Relaxed structures: MgCd2Zn3O6

Films of MgCd2Zn3O6 with (10-10) faces were cut to different thicknesses. Each has the bulk's composition, and bare surfaces. Indices refer to the conventional cell of the ordered crystal (P31m). On the hexagonal axes of the simpler crystal in which Mg and Cd aren't told apart, (10-10) is of the type {11-20}. The in-plane lattice was held at the bulk's, and all atoms relaxed.

The (10-10) surface of MgCd2Zn3O6 (P31m), 5.1 Å film, relaxed in r2SCAN:
12
Lattice="5.8164 0 0 0 5.3953 0 0 0 16.3998" pbc="T T F"
O 2.767 0.767 6.595
O 4.851 3.241 6.599
Cd 4.716 5.35 6.559
Zn 3.104 2.582 6.841
Mg 1.898 0.048 8.2
O 0.095 0.752 8.2
Zn 0.082 2.721 8.2
O 1.949 3.449 8.2
Zn 3.104 2.582 9.559
O 2.767 0.767 9.804
O 4.851 3.241 9.801
Cd 4.716 5.35 9.841

The (10-10) surface of MgCd2Zn3O6 (P31m), 5.1 Å film, relaxed in PBE:
12
Lattice="5.8887 0 0 0 5.4737 0 0 0 16.3998" pbc="T T F"
O 2.801 0.785 6.576
O 4.917 3.294 6.573
Cd 4.753 5.414 6.555
Zn 3.156 2.614 6.827
Mg 1.92 0.053 8.2
O 0.095 0.765 8.2
Zn 0.086 2.76 8.2
O 1.976 3.507 8.2
Zn 3.156 2.614 9.573
O 2.801 0.785 9.824
O 4.917 3.294 9.827
Cd 4.753 5.414 9.845

The (10-10) surface of MgCd2Zn3O6 (P31m), 10.2 Å film, relaxed in r2SCAN:
24
Lattice="5.8164 0 0 0 5.3953 0 0 0 21.4996" pbc="T T F"
O 2.784 0.774 6.564
Cd 4.722 5.357 6.55
O 4.829 3.252 6.71
Zn 3.101 2.558 7.004
Mg 1.919 0.017 8.126
O 0.126 0.738 8.166
Zn 0.078 2.701 8.24
O 1.936 3.433 8.297
O 2.807 0.736 9.723
Cd 4.855 0.015 9.911
Zn 2.897 2.694 9.925
O 4.844 3.182 9.921
Cd 1.947 0.015 11.589
Zn 5.806 2.694 11.574
O 1.935 3.182 11.578
O 5.715 0.736 11.776
O 4.845 3.433 13.202
O 3.034 0.738 13.334
Zn 2.986 2.701 13.26
Mg 4.827 0.017 13.373
Zn 0.193 2.558 14.496
O 1.921 3.252 14.789
O 5.692 0.774 14.936
Cd 1.814 5.357 14.949

The (10-10) surface of MgCd2Zn3O6 (P31m), 10.2 Å film, relaxed in PBE:
24
Lattice="5.8887 0 0 0 5.4737 0 0 0 21.4996" pbc="T T F"
O 2.821 0.788 6.523
Cd 4.762 5.414 6.517
O 4.893 3.296 6.646
Zn 3.148 2.591 6.955
Mg 1.942 0.02 8.102
O 0.128 0.749 8.129
Zn 0.079 2.738 8.198
O 1.962 3.487 8.258
O 2.841 0.749 9.72
Cd 4.914 0.019 9.896
Zn 2.934 2.734 9.917
O 4.907 3.241 9.909
Cd 1.969 0.019 11.604
Zn 5.878 2.734 11.583
O 1.963 3.241 11.591
O 5.786 0.749 11.78
O 4.907 3.487 13.242
Zn 3.023 2.738 13.302
Mg 4.887 0.02 13.397
O 3.073 0.749 13.37
Zn 0.203 2.591 14.545
O 1.949 3.296 14.854
O 5.765 0.788 14.977
Cd 1.817 5.414 14.982

The (10-10) surface of MgCd2Zn3O6 (P31m), 15.3 Å film, relaxed in r2SCAN:
36
Lattice="5.8164 0 0 0 5.3953 0 0 0 26.5993" pbc="T T F"
O 2.78 0.791 6.576
Cd 4.718 5.376 6.563
O 4.818 3.276 6.784
Zn 3.094 2.565 7.06
Mg 1.917 0.024 8.138
O 0.13 0.753 8.171
Zn 0.073 2.711 8.306
O 1.934 3.444 8.358
O 2.813 0.748 9.724
Cd 4.852 0 9.892
Zn 2.901 2.695 9.984
O 4.848 3.175 10
Cd 1.956 5.394 11.577
O 5.734 0.711 11.74
Zn 5.797 2.673 11.683
O 1.934 3.169 11.653
O 3.063 0.71 13.3
Zn 2.966 2.671 13.3
O 4.845 3.39 13.3
Mg 4.854 5.376 13.3
O 5.734 0.711 14.859
Zn 5.797 2.673 14.916
O 1.934 3.169 14.946
Cd 1.956 5.394 15.023
Zn 2.901 2.695 16.615
O 4.848 3.175 16.599
Cd 4.852 0 16.707
O 2.813 0.748 16.875
O 1.934 3.444 18.242
Zn 0.073 2.711 18.293
O 0.13 0.753 18.429
Mg 1.917 0.024 18.462
Zn 3.094 2.565 19.539
O 4.818 3.276 19.815
O 2.78 0.791 20.023
Cd 4.718 5.376 20.037

The (10-10) surface of MgCd2Zn3O6 (P31m), 15.3 Å film, relaxed in PBE:
36
Lattice="5.8887 0 0 0 5.4737 0 0 0 26.5993" pbc="T T F"
O 2.816 0.8 6.504
Cd 4.757 5.429 6.502
O 4.883 3.313 6.682
Zn 3.141 2.595 6.974
Mg 1.941 0.024 8.084
O 0.131 0.759 8.107
Zn 0.074 2.745 8.229
O 1.96 3.494 8.282
O 2.848 0.757 9.691
Cd 4.912 0.005 9.855
Zn 2.938 2.733 9.939
O 4.911 3.234 9.951
Cd 1.977 0.003 11.563
O 1.961 3.229 11.629
O 5.806 0.728 11.721
Zn 5.868 2.716 11.658
O 3.102 0.727 13.3
Zn 3.002 2.714 13.3
O 4.908 3.449 13.3
Mg 4.914 5.461 13.3
O 5.806 0.728 14.879
Zn 5.868 2.716 14.942
Cd 1.977 0.003 15.037
O 1.961 3.229 14.971
O 4.911 3.234 16.648
Cd 4.912 0.005 16.745
Zn 2.938 2.733 16.661
O 2.848 0.757 16.909
O 1.96 3.494 18.317
Zn 0.074 2.745 18.371
Mg 1.941 0.024 18.515
O 0.131 0.759 18.493
Zn 3.141 2.595 19.625
O 4.883 3.313 19.918
O 2.816 0.8 20.095
Cd 4.757 5.429 20.098
